Relaxed structures: Bi3AsTe3

Films of Bi3AsTe3 with (010) faces were cut to different thicknesses. Each has the bulk's composition, and bare surfaces. Indices refer to the conventional cell of the ordered crystal (P21/m). The in-plane lattice was held at the bulk's, and all atoms relaxed.

The (010) surface of Bi3AsTe3 (P21/m), 4.3 Å film, relaxed in PBEsol:
14
Lattice="12.2425 -0.0025 0 -0.0563 8.6503 0 0 0 15.1546" pbc="T T F"
Te 1.622 0.317 6.077
Bi 10.716 0.534 6.36
As 7.672 0.955 6.354
Te 7.434 5.593 6.413
Te 10.745 3.364 6.602
Bi 4.683 0.906 6.8
Bi 4.009 5.483 7.197
Bi 8.177 3.164 7.958
Bi 7.504 7.741 8.355
Te 1.441 5.284 8.552
Te 4.752 3.055 8.742
As 4.514 7.693 8.8
Bi 1.47 8.114 8.795
Te 10.564 8.33 9.078

The (010) surface of Bi3AsTe3 (P21/m), 6.5 Å film, relaxed in PBEsol:
21
Lattice="12.2425 -0.0025 0 -0.0563 8.6503 0 0 0 17.3091" pbc="T T F"
Bi 5.348 8.396 5.376
Te 3.143 1.278 6.135
Te 7.379 5.623 6.441
Bi 9.927 0.967 6.575
As 7.248 1.369 6.632
Bi 4.279 5.441 6.593
Te 1.155 5.678 7.279
Te 10.418 3.022 8.655
Te 4.234 3.215 8.655
Bi 7.251 3.547 8.655
As 4.478 7.231 8.655
Te 10.392 7.514 8.655
Bi 7.312 7.837 8.655
Bi 1.985 8.384 8.655
Te 1.155 5.678 10.03
Bi 9.927 0.967 10.734
As 7.248 1.369 10.677
Bi 4.279 5.441 10.716
Te 7.379 5.623 10.868
Te 3.143 1.278 11.174
Bi 5.348 8.396 11.933

The (010) surface of Bi3AsTe3 (P21/m), 8.6 Å film, relaxed in PBEsol:
28
Lattice="12.2425 -0.0025 0 -0.0563 8.6503 0 0 0 19.4637" pbc="T T F"
Te 1.496 0.682 6.108
Te 7.603 5.432 6.404
As 7.665 1.087 6.469
Te 1.341 4.961 6.696
Bi 4.314 0.918 6.791
Bi 10.57 0.892 6.844
Bi 4.199 5.386 6.768
Bi 7.786 3.171 8.321
Bi 7.383 7.675 8.277
Bi 1.339 7.355 8.396
Te 10.854 3.225 8.512
As 4.428 7.499 8.612
Te 4.543 3.159 8.693
Te 10.561 7.465 8.87
Te 1.625 1.183 10.594
Te 7.643 5.489 10.771
As 7.758 1.149 10.851
Te 1.332 5.423 10.951
Bi 10.848 1.293 11.068
Bi 4.4 5.477 11.142
Bi 4.803 0.973 11.187
Bi 1.617 7.756 12.62
Bi 7.987 3.262 12.695
Bi 7.872 7.73 12.673
Te 10.845 3.686 12.767
As 4.521 7.561 12.995
Te 4.584 3.216 13.059
Te 10.69 7.965 13.356

The (010) surface of Bi3AsTe3 (P21/m), 10.8 Å film, relaxed in PBEsol:
35
Lattice="12.2425 -0.0025 0 -0.0563 8.6503 0 0 0 21.6182" pbc="T T F"
Te 7.578 5.488 6.495
Bi 4.4 0.884 6.6
As 7.644 1.113 6.563
Bi 4.417 5.632 6.589
Bi 10.452 0.933 6.718
Te 1.54 4.981 6.946
Te 1.657 1.667 7.104
Bi 7.756 3.205 8.502
Bi 7.401 7.759 8.524
Te 10.87 3.086 8.638
Te 4.658 3.263 8.631
Te 10.629 7.33 8.578
Bi 1.435 7.514 8.621
As 4.493 7.58 8.608
Bi 4.636 1.012 10.809
Bi 10.453 0.959 10.809
Te 1.69 1.116 10.809
As 7.648 1.125 10.809
Te 1.584 5.46 10.809
Bi 4.765 5.488 10.809
Te 7.8 5.463 10.809
Te 10.87 3.086 12.98
Te 4.658 3.263 12.987
Te 10.629 7.33 13.04
Bi 1.435 7.514 12.997
As 4.493 7.58 13.011
Bi 7.756 3.205 13.116
Bi 7.401 7.759 13.095
Te 1.657 1.667 14.515
Te 1.54 4.981 14.672
Bi 10.452 0.933 14.901
Bi 4.4 0.884 15.018
Bi 4.417 5.632 15.029
As 7.644 1.113 15.055
Te 7.578 5.488 15.123
